Relaxed structures: MgZn3S2Se2

Films of MgZn3S2Se2 with (11-20) faces were cut to different thicknesses. Each has the bulk's composition, and bare surfaces. Indices refer to the conventional cell of the ordered crystal (P3m1). The in-plane lattice was held at the bulk's, and all atoms relaxed.

MgZn3S2Se2 (P3m1), relaxed in PBE:
{"group": "P3m1", "cell": {"a": 3.989, "c": 13.117}, "sites": [["Mg", "1a", 0, 0, 0.5111], ["S", "1a", 0, 0, 0.6994], ["S", "1c", "2/3", "1/3", 0.9357], ["Se", "1a", 0, 0, 0.1792], ["Se", "1b", "1/3", "2/3", 0.4336], ["Zn", "1a", 0, 0, 0.9901], ["Zn", "1b", "1/3", "2/3", 0.2453], ["Zn", "1c", "2/3", "1/3", 0.7557]]}

The (11-20) surface of MgZn3S2Se2 (P3m1), 4.0 Å film, relaxed in PBE:
16
Lattice="13.1169 0 0 0 6.9083 0 0 0 14.9943" pbc="T T F"
Se 7.574 1.107 6.166
Se 10.786 3.524 6.266
S 4.147 3.567 6.486
S 0.954 5.635 6.548
Zn 9.739 1.533 7.139
Mg 6.427 3.13 7.105
Zn 13.019 3.7 7.142
Zn 3.101 5.437 7.276
Zn 3.101 1.983 7.719
Zn 13.019 0.246 7.852
Zn 9.739 4.987 7.855
Mg 6.427 6.584 7.89
S 0.954 2.181 8.447
S 4.147 0.113 8.509
Se 10.786 0.07 8.728
Se 7.574 4.561 8.828

The (11-20) surface of MgZn3S2Se2 (P3m1), 6.0 Å film, relaxed in PBE:
24
Lattice="13.1169 0 0 0 6.9083 0 0 0 16.9885" pbc="T T F"
Se 7.465 0.996 6.208
Se 10.744 3.611 6.303
S 3.976 3.379 6.474
S 0.91 5.789 6.524
Mg 6.35 3.191 6.682
Zn 9.712 1.517 6.861
Zn 13.052 3.759 6.947
Zn 3.097 5.403 6.999
S 4.112 0.017 8.494
Mg 6.654 0.049 8.494
Se 10.791 0.033 8.494
S 0.902 2.286 8.494
Zn 3.312 2.336 8.494
Se 7.508 4.545 8.494
Zn 10.022 4.544 8.494
Zn 0.207 6.891 8.494
Zn 13.052 3.759 10.041
Zn 3.097 5.403 9.989
Zn 9.712 1.517 10.128
Mg 6.35 3.191 10.307
S 3.976 3.379 10.515
S 0.91 5.789 10.464
Se 10.744 3.611 10.686
Se 7.465 0.996 10.781

The (11-20) surface of MgZn3S2Se2 (P3m1), 8.0 Å film, relaxed in PBE:
32
Lattice="13.1169 0 0 0 6.9083 0 0 0 18.9828" pbc="T T F"
Se 7.47 1.04 6.108
Se 10.764 3.573 6.255
S 3.955 3.409 6.483
S 0.898 5.744 6.567
Mg 6.32 3.177 6.735
Zn 9.68 1.534 6.915
Zn 13.022 3.739 7.062
Zn 3.065 5.394 7.142
Mg 6.578 0.026 8.292
Zn 9.968 4.599 8.336
Zn 0.154 0.006 8.423
Zn 3.284 2.302 8.415
Se 10.766 0.048 8.523
Se 7.477 4.561 8.497
S 4.082 0.019 8.557
S 0.895 2.279 8.559
S 4.082 3.473 10.426
S 0.895 5.733 10.424
Se 7.477 1.107 10.486
Se 10.766 3.502 10.46
Zn 9.968 1.145 10.646
Zn 0.154 3.46 10.559
Zn 3.284 5.756 10.568
Mg 6.578 3.48 10.691
Zn 3.065 1.94 11.841
Zn 13.022 0.284 11.921
Zn 9.68 4.989 12.067
Mg 6.32 6.632 12.248
S 0.898 2.29 12.416
S 3.955 6.863 12.499
Se 10.764 0.119 12.728
Se 7.47 4.494 12.875

The (11-20) surface of MgZn3S2Se2 (P3m1), 10.0 Å film, relaxed in PBE:
40
Lattice="13.1169 0 0 0 6.9083 0 0 0 20.977" pbc="T T F"
Se 7.451 1.019 6.08
Se 10.763 3.573 6.263
S 3.926 3.389 6.527
S 0.878 5.749 6.615
Mg 6.3 3.167 6.652
Zn 9.665 1.529 6.862
Zn 13.015 3.731 7.073
Zn 3.047 5.386 7.151
Mg 6.574 0.036 8.297
Se 7.478 4.57 8.376
Zn 9.969 4.59 8.363
S 4.077 0.028 8.547
Se 10.758 0.037 8.462
Zn 3.272 2.315 8.498
Zn 0.149 6.899 8.504
S 0.888 2.267 8.574
Se 7.429 1.116 10.489
Zn 9.916 1.178 10.489
Zn 0.149 3.467 10.489
S 4.019 3.469 10.489
Mg 6.5 3.496 10.489
Se 10.768 3.515 10.489
S 0.895 5.76 10.489
Zn 3.291 5.775 10.489
S 4.077 0.028 12.43
S 0.888 2.267 12.403
Se 10.758 0.037 12.515
Zn 3.272 2.315 12.479
Zn 0.149 6.899 12.473
Se 7.478 4.57 12.601
Zn 9.969 4.59 12.614
Mg 6.574 0.036 12.68
Zn 3.047 5.386 13.826
Zn 13.015 3.731 13.904
Zn 9.665 1.529 14.115
Mg 6.3 3.167 14.325
S 3.926 3.389 14.45
S 0.878 5.749 14.362
Se 10.763 3.573 14.714
Se 7.451 1.019 14.897
